Crystal record: SrLaPd4As4 (Cmmm)

SrLaPd4As4 was built from SrPd2As2 (I4/mmm) by replacing 50% of the Sr by La in an ordered pattern.

Method
We optimised the atoms and lattice with plane-wave PBEsol in VASP, keeping the symmetry. For comparison we relaxed it with the machine-learned potential PET-OMAD-S and r2SCAN (VASP).

Computing times, on virtual CPUs of a shared Intel Xeon server
Method | k-points | One run
PBEsol (VASP) | 7×7×6 | not given
r2SCAN (VASP) | 7×7×6 | not given
TM (VASP) | 7×7×6 | not given
PET-OMAD-S | n/a | under 1 s on 1 CPU
PBEsol+DMFT (w2dynamics) | 6×6×6 | 9.5 min on 8 CPUs
One run is the wall time to compute the 10-atom cell from scratch, at fixed geometry with those k-points, plus any analysis of its bands, orbitals and charges, which differs between methods. DMFT's k-points and times are for primitive cells, which can have fewer atoms, and one run covers its bands and all the iterations of its loop.

The density of states is a broadened average over interpolated bands, and can be 20% or more from the value at the Fermi level itself.

Structure
The crystal is orthorhombic (Cmmm). Its primitive cell in fractional coordinates:
a, b, c = 5.978, 5.978, 6.117 Å; α, β, γ = 90°, 90°, 61.51°
As 0.1231 0.1231 0.5
As 0.622 0.622 0
As 0.378 0.378 0
As 0.8769 0.8769 0.5
La 0 0 0
Sr 0.5 0.5 0.5
Pd 0.5 0 0.7534
Pd 0 0.5 0.2466
Pd 0 0.5 0.7534
Pd 0.5 0 0.2466

Properties
Property | Method and value
Formation energy (eV/atom) | PBEsol gives −0.866, r2SCAN gives −0.925
Volume per atom (Å³) | PBEsol gives 19.21, PET-OMAD-S gives 19.25, r2SCAN gives 19.75
Bulk modulus (GPa) | PET-OMAD-S gives 97
Density of states within 0.4 eV of E_F (states/eV per atom) | PBEsol gives 0.38, r2SCAN gives 0.36
Shear modulus (GPa) | PET-OMAD-S gives 37
Debye temperature from elasticity (K) | PET-OMAD-S gives 263

It has no band gap in PBEsol, and the states at the Fermi level are mainly Pd d and As p. Dynamical mean-field theory (PBEsol+DMFT in w2dynamics; U = 5.1 eV and J = 0.7 eV on Pd d; a static U of 2 eV on As p; no 4f states) describes the paramagnet at 600 K. Such results depend on U and J, and some true Mott insulators stay metals. The paramagnet is a Fermi liquid. It has a mass enhancement of 1.0 and no large unscreened d moment.

Stability
At 0 K, PBEsol in the program Quantum ESPRESSO finds no imaginary vibration at the zone centre.